Al3V3N8 (R-3m)

The starting structure is that of Ge3N4 (Fd-3m), with Ge replaced by equal parts of Al and V in one ordered arrangement.

VASP relaxed the cell in PBE, with PBE PAW potentials (N, Al, V_sv), a 520 eV cutoff, Gaussian smearing of 0.02 eV. That geometry also served for the hybrid HSE06 (VASP). A copy was also relaxed with the machine-learned potential PET-MAD-S 1.6+D3(BJ).

Computing times, on virtual CPUs of a shared server
Method | k-points | One run
PBE (VASP) | 6×6×6 | 5.5 min on 1 CPU
HSE06 (VASP) | 3×3×3 | 8.2 min on 8 CPUs
PET-MAD-S 1.6+D3(BJ) | n/a | under 1 s on 1 CPU
One run is the wall time to compute the 14-atom cell from scratch, at fixed geometry with those k-points, plus any analysis of its bands, orbitals and charges, which differs between methods.

A machine-learned potential finds that this structure, once disturbed, distorts and gains at least 10 meV per atom. The HSE06 k-mesh misses a band edge, which was reached by a step of 0.32 eV along the PBE bands.

The crystal is trigonal (R-3m). Its primitive cell in fractional coordinates:
a, b, c = 5.772, 5.772, 5.772 Å; α, β, γ = 60.51°, 60.51°, 60.51°
N 0.2425 0.7625 0.2425
N 0.7575 0.7575 0.2375
N 0.2375 0.7575 0.7575
N 0.7564 0.7564 0.7564
N 0.7625 0.2425 0.2425
N 0.2436 0.2436 0.2436
N 0.7575 0.2375 0.7575
N 0.2425 0.2425 0.7625
Al 0.5 0 0
Al 0 0 0.5
Al 0 0.5 0
V 0 0 0
V 0.6277 0.6277 0.6277
V 0.3723 0.3723 0.3723

At 0 K, PET-MAD-S 1.6+D3(BJ) finds it unstable, with imaginary vibration at the zone centre (down to 173i cm⁻¹).

Band gap (eV): PBE gives 0.32, HSE06 gives 1.18
Formation energy (eV/atom): PBE gives −0.796, PET-MAD-S 1.6+D3(BJ) gives −1.039
Volume per atom (Å³): PBE gives 9.83, PET-MAD-S 1.6+D3(BJ) gives 9.55
Bulk modulus (GPa): PET-MAD-S 1.6+D3(BJ) gives 227

In PBE the gap is indirect; the valence edge is mainly N p; the conduction edge is mainly V d.